Relaxed structures: FePtAs

Biaxial strain was applied to FePtAs in the (0001) plane. Positive strain is tensile. Indices refer to the conventional cell of the ordered crystal (P-62m). The atoms and the rest of the lattice relaxed, so that the only stress is the imposed one.

FePtAs (P-62m), spin-polarized, unstable to distortion according to a learned potential, relaxed in PBE (VASP):
{"group": "P-62m", "cell": {"a": 7.382, "c": 2.852}, "sites": [["As", "1a", 0, 0, 0], ["As", "2d", "1/3", "2/3", 0.5], ["Fe", "3f", 0, 0.6605, 0], ["Pt", "3g", 0, 0.3223, 0.5]]}

FePtAs (P-62m), -1.2% biaxial strain in the (0001) plane, spin-polarized, relaxed in PBE (VASP):
{"group": "P-62m", "cell": {"a": 7.293, "c": 2.903}, "sites": [["As", "1a", 0, 0, 0], ["As", "2d", "1/3", "2/3", 0.5], ["Fe", "3f", 0, 0.6577, 0], ["Pt", "3g", 0, 0.3198, 0.5]]}

FePtAs (P-62m), -2.4% biaxial strain in the (0001) plane, spin-polarized, relaxed in PBE (VASP):
{"group": "P-62m", "cell": {"a": 7.205, "c": 2.976}, "sites": [["As", "1a", 0, 0, 0], ["As", "2d", "1/3", "2/3", 0.5], ["Fe", "3f", 0, 0.6547, 0], ["Pt", "3g", 0, 0.3172, 0.5]]}

FePtAs (P-62m), -3.6% biaxial strain in the (0001) plane, spin-polarized, relaxed in PBE (VASP):
{"group": "P-62m", "cell": {"a": 7.116, "c": 3.077}, "sites": [["As", "1a", 0, 0, 0], ["As", "2d", "1/3", "2/3", 0.5], ["Fe", "3f", 0, 0.651, 0], ["Pt", "3g", 0, 0.3141, 0.5]]}

FePtAs (P-62m), -3.6% biaxial strain in the (0001) plane, other dimensions held, spin-polarized, relaxed in PBE (VASP):
{"group": "P-62m", "cell": {"a": 7.116, "c": 2.852}, "sites": [["As", "1a", 0, 0, 0], ["As", "2d", "1/3", "2/3", 0.5], ["Fe", "3f", 0, 0.651, 0], ["Pt", "3g", 0, 0.3152, 0.5]]}
